Gd2Rh3Ga9 (Cmcm)

The starting structure is that of Eu2Ir3Ga9 (Cmcm), with Eu replaced by Gd, and Ir replaced by Rh.

VASP relaxed the atoms and the lattice in PBE+U, with PBE PAW potentials (Ga_d, Rh_pv, Gd), a 520 eV cutoff, Gaussian smearing of 0.1 eV, U = 6 eV on Gd f and 4×4×3 k-points along the computed cell's own vectors. The spins are collinear and spin–orbit coupling is left out, so no moment has an orbital part. An atom's moment is the part within a sphere round it, so the atoms' moments needn't add up to the cell's. In a test, a search of spin orders like the one below ended with antiparallel spins for three in four known antiferromagnets, and with parallel ones for seven in eight ferromagnets.

Computing times, on virtual CPUs of a shared server
Method | k-points | Work | Runs | Total CPU time
PBE+U (VASP) | 4×4×3 | 1 cell of 28 atoms, relaxed | 6 | 23 h
A total includes any relaxation, mostly from another method's geometry, and further runs for band edges, spin states, other properties or references, whose cells and meshes can differ.

The PBE+U formation energy is against the pure elements, each relaxed by the same method, and has no fitted corrections. In a test on known compounds, such values lay typically 0.05 eV per atom from measured enthalpies, and over 0.18 in one case of ten. It doesn't show whether the crystal is stable against other compounds.

Net spin moment of the 28-atom cell: PBE+U gives 0.00 μB
Formation energy: PBE+U gives −0.690 eV/atom
Volume: PBE+U gives 17.12 Å³ per atom

In PBE+U the state given has antiparallel spins that cancel, and no gap or one of under 0.1 eV. Its spins started with sizes of 7 μB on Gd. The crystal was first relaxed from a start with parallel spins, and two other patterns of signs were then tried at that geometry. The lower lay 4 meV per atom of Gd below the first state, so it was relaxed in its turn and is the one given. The first had parallel spins, with a net moment of 28.57 μB for this cell. So small a difference leaves the true order open. The relaxation kept the symmetry of the atoms and their starting spins. Any distortions of under 0.02 Å were then averaged out.

The crystal is orthorhombic (Cmcm). Its 28-atom cell in JSON:
{"lattice_angstrom": [[6.5606, -3.8121, 0.0], [6.5606, 3.8121, 0.0], [0.0, 0.0, 9.5855]], "species": ["Ga", "Ga", "Ga", "Ga", "Ga", "Ga", "Ga", "Ga", "Ga", "Ga", "Ga", "Ga", "Ga", "Ga", "Ga", "Ga", "Ga", "Ga", "Rh", "Rh", "Rh", "Rh", "Rh", "Rh", "Gd", "Gd", "Gd", "Gd"], "fractional": [[0.3338, 0.6662, 0.4371], [0.6662, 0.3338, 0.9371], [0.3338, 0.6662, 0.0629], [0.6662, 0.3338, 0.5629], [0.665, 0.0016, 0.4213], [0.335, 0.9984, 0.9213], [0.9984, 0.335, 0.0787], [0.0016, 0.665, 0.5787], [0.335, 0.9984, 0.5787], [0.665, 0.0016, 0.0787], [0.0016, 0.665, 0.9213], [0.9984, 0.335, 0.4213], [0.8727, 0.1273, 0.25], [0.1273, 0.8727, 0.75], [0.5475, 0.6613, 0.75], [0.4525, 0.3387, 0.25], [0.3387, 0.4525, 0.75], [0.6613, 0.5475, 0.25], [0.0, 0.0, 0.5], [0.0, 0.0, 0.0], [0.6713, 0.6713, 0.5], [0.3287, 0.3287, 0.0], [0.3287, 0.3287, 0.5], [0.6713, 0.6713, 0.0], [0.6698, 0.0021, 0.75], [0.3302, 0.9979, 0.25], [0.9979, 0.3302, 0.75], [0.0021, 0.6698, 0.25]]}

Spin moments in μB, in the same order of atoms:
PBE+U: 0.00 0.00 0.00 0.00 0.00 0.00 0.00 0.00 0.00 0.00 0.00 0.00 0.00 0.00 0.00 0.00 0.00 0.00 0.00 0.00 0.00 0.00 0.00 0.00 6.92 6.92 −6.92 −6.92